Fe4PtNi5 (C2/m)

The starting structure is a calculated one from the Alexandria database (agm006123552).

We optimised the atoms and lattice with plane-wave PBEsol in VASP, keeping the symmetry. We then ran r2SCAN (VASP) on the result. For comparison we relaxed it with the machine-learned potential SevenNet-0.

Computing times, on virtual CPUs of a shared Intel Xeon server
Method | k-points | One run
PBEsol (VASP) | 9×7×9 | not given
r2SCAN (VASP) | 9×7×9 | not given
SevenNet-0 | n/a | under 1 s on 1 CPU
PBEsol+DMFT (w2dynamics) | 10×8×10 | 26 min on 16 CPUs
One run is the wall time to compute the 10-atom cell from scratch, at fixed geometry with those k-points, plus any analysis of its bands, orbitals and charges, which differs between methods. DMFT's k-points and times are for primitive cells, which can have fewer atoms, and one run covers its bands and all the iterations of its loop.

The density of states is a broadened average over interpolated bands, and can be 20% or more from the value at the Fermi level itself. The spins were started parallel, and another order may lie lower.

The crystal is monoclinic (C2/m). Its primitive cell in extended XYZ format, in Å:
10
Lattice="0 3.5323 0 -0.9781 0 4.9548 6.4326 -1.7662 0.0216" pbc="T T T"
Fe 2.039 0 2.98
Fe 3.415 1.766 1.996
Fe 4.904 0 0.944
Fe 0.551 1.766 4.033
Ni 0 0 0
Ni 2.484 0 0.504
Ni 2.97 1.766 4.473
Ni 4.413 0 3.517
Ni 1.041 1.766 1.46
Pt -0.489 0 2.477

Property | PBEsol | SevenNet-0 | r2SCAN
Formation energy (eV/atom) | −0.083 | −0.050 | n/a
Spin moment per atom (μB) | 1.42 | n/a | 1.55
Volume per atom (Å³) | 11.27 | 11.65 | n/a
Bulk modulus (GPa) | n/a | 152 | n/a
Density of states at E_F (states/eV per atom) | 0.78 | n/a | 0.58

It has no band gap in PBEsol, and the states at the Fermi level are mainly Ni d and Fe d. Dynamical mean-field theory (PBEsol+DMFT in w2dynamics; U = 6.6 eV and J = 0.82 eV on Fe d; U = 8.5 eV and J = 0.93 eV on Ni d) describes the paramagnet at 600 K. Such results depend on U and J. The paramagnet is a bad metal, in which d electrons of Fe scatter too strongly to form quasiparticles, so it has no mass enhancement. It has unscreened d moments of up to 2.4 μB.

A sample of this composition has been made, with a cell that fits Fm-3m (Stevens et al., 1978).

At 0 K, SevenNet-0 finds no imaginary vibration in a supercell of 80 atoms.